Computed properties of Ru7Pt (Fmm2)

The starting structure is that of Ru (P6_3/mmc), with 1/8 of the Ru replaced by Pt in one ordered arrangement.

How was it computed?
Structure relaxed by r2SCAN in the program VASP. Relaxed separately: the machine-learned potential PET-MAD-S 1.6.

Computing times, on virtual CPUs of a shared Intel Xeon server
Method | k-points | One run
r2SCAN (VASP) | 9×9×9 | not given
r2SCAN (GPAW) | 9×9×9 | 14 min on 8 CPUs
LAK (VASP) | 9×9×9 | not given
PET-MAD-S 1.6 | n/a | under 1 s on 1 CPU
One run is the wall time to compute the 8-atom cell from scratch, at fixed geometry with those k-points, plus any analysis of its bands, orbitals and charges, which differs between methods.

The density of states is a broadened average over interpolated bands, and can be 20% or more from the value at the Fermi level itself.

Where are the atoms?
data_Ru7Pt
_symmetry_space_group_name_H-M 'Fmm2'
_symmetry_Int_Tables_number 42
_cell_length_a 5.433
_cell_length_b 8.599
_cell_length_c 9.415
_cell_angle_alpha 90
_cell_angle_beta 90
_cell_angle_gamma 90
loop_
_atom_site_label
_atom_site_fract_x
_atom_site_fract_y
_atom_site_fract_z
Ru1 0 0 0.291
Ru2 0.25 0.25 0.2068
Ru3 0.2485 0 0.0423
Ru4 0 0.2464 0.459
Pt1 0 0 0.7928

What does the calculation predict?
Property | r2SCAN | PET-MAD-S 1.6
Formation energy (eV/atom) | 0.015 | 0.009
Volume per atom (Å³) | 13.74 | 13.72
Bulk modulus (GPa) | n/a | 268
Density of states at E_F (states/eV per atom) | 0.85 | n/a

It has no band gap in r2SCAN, and the states at the Fermi level are mainly Ru d.

What is known of its stability?
At 0 K, PET-MAD-S 1.6 finds no imaginary vibration in a supercell of 64 atoms.